Relaxed structures: SiS2

In SiS2, every S atom was replaced by O or Se. Each began in the structure of SiS2, and the atoms and the lattice relaxed within its symmetry.

SiO2 (Pa-3), relaxed in PBEsol (VASP):
{"group": "Pa-3", "cell": {"a": 4.455}, "sites": [["O", "8c", 0.1559, 0.6559, 0.8441], ["Si", "4a", 0, 0, 0]]}

SiSe2 (Pa-3), relaxed in PBEsol (VASP):
{"group": "Pa-3", "cell": {"a": 6.123}, "sites": [["Se", "8c", 0.1492, 0.6492, 0.8508], ["Si", "4a", 0, 0, 0]]}

SiSe2 (Pa-3), held on the lattice of SiS2, relaxed in PBEsol (VASP):
{"group": "Pa-3", "cell": {"a": 5.691}, "sites": [["Se", "8c", 0.1483, 0.6483, 0.8517], ["Si", "4a", 0, 0, 0]]}
